Computed properties of K2NH5 (Cm)

This crystal was built from Cs2NH5 (P1) by replacing Cs by K.

How was it computed?
PBEsol: plane-wave DFT (VASP), gave the structure
HSE06: hybrid DFT (Quantum ESPRESSO), at the PBEsol geometry
r2SCAN: meta-GGA DFT (VASP), relaxed for itself
HLE17: meta-GGA DFT (VASP), at the PBEsol geometry

Computing times, on virtual CPUs of a shared Intel Xeon server
Method | k-points | One run
PBEsol (VASP) | 6×6×4 | not given
r2SCAN (VASP) | 6×6×4 | not given
HLE17 (VASP) | 6×6×4 | not given
HSE06 (Quantum ESPRESSO) | 3×3×2 | 10 min on 1 CPU
B3PW91 (VASP) | 4×4×3 | not given
HSE06+BSE (VASP) | 8×8×5 | not given
One run is the wall time to compute the 8-atom cell from scratch, at fixed geometry with those k-points, plus any analysis of its bands, orbitals and charges, which differs between methods. Semilocal runs correct the energies, forces and stresses of B3PW91 (VASP) for a coarse k-mesh, and a single run's time leaves them out. The time of a method with +BSE in its name includes its semilocal bands and screening, but not the run whose gap it borrows.

HLE17 is the meta-GGA TPSS with its exchange raised by a quarter and its correlation halved, for band gaps.

What does the calculation predict?
Property | Method and value
Band gap (eV) | PBEsol gives 3.61, HSE06 gives 4.74, r2SCAN gives 3.98, HLE17 gives 5.11
Formation energy (eV/atom) | PBEsol gives −0.290, r2SCAN gives −0.287
Volume per atom (Å³) | PBEsol gives 15.19, r2SCAN gives 15.64
Mean static permittivity | PBEsol gives 6.6
Bulk modulus (GPa) | PBEsol gives 13, r2SCAN gives 12
Mean electronic permittivity | PBEsol gives 2.67

In PBEsol the gap is indirect; the valence edge is mainly H s; the conduction edge is mainly K s and K d. LDA in the program GPAW disagrees on the volume per atom, giving 13.94 Å³. The machine-learned potential PET-MAD-S 1.6 has no result, as it relaxes the crystal to another structure. Excitons were added by the Bethe-Salpeter equation (HSE06+BSE, in VASP), on PBEsol bands moved rigidly to the gap of HSE06. In tests, such excitons' binding energies lay up to 35% above those of published calculations. The ions are held still. In a polar crystal their screening weakens the real binding, at times severalfold if it is well under 1 eV. The equation's k-mesh and limited bands can put its refractive index 5% off, or 10% near the absorption edge. HSE06's gap is often 1 to 3 eV too narrow in a wide-gap crystal, and about 1 eV in a thin film, which puts the excitons too low by as much, and an index up to 15% too high. In HSE06+BSE, the lowest direct exciton's binding energy is 1.45 eV, the lowest bright exciton's energy is 3.47 eV and the mean refractive index at 589 nm is 1.91. The binding energy counts from the smallest direct gap, and that exciton is bright.

What is known of its stability?
At 0 K, PBEsol finds no imaginary vibration at the zone centre.

Where are the atoms?
The crystal is monoclinic (Cm). Its primitive cell in extended XYZ format, in Å:
8
Lattice="3.9347 0.0239 -0.0055 1.94 4.5273 0.027 0.004 0.9039 6.8445" pbc="T T T"
H 1.976 2.884 6.705
H 3.116 3.036 5.34
H 3.93 4.102 2.133
H 3.935 3.597 3.947
H 4.765 3.046 5.337
N 3.941 2.884 4.709
K 3.951 0.104 0.086
K 1.975 2.164 2.673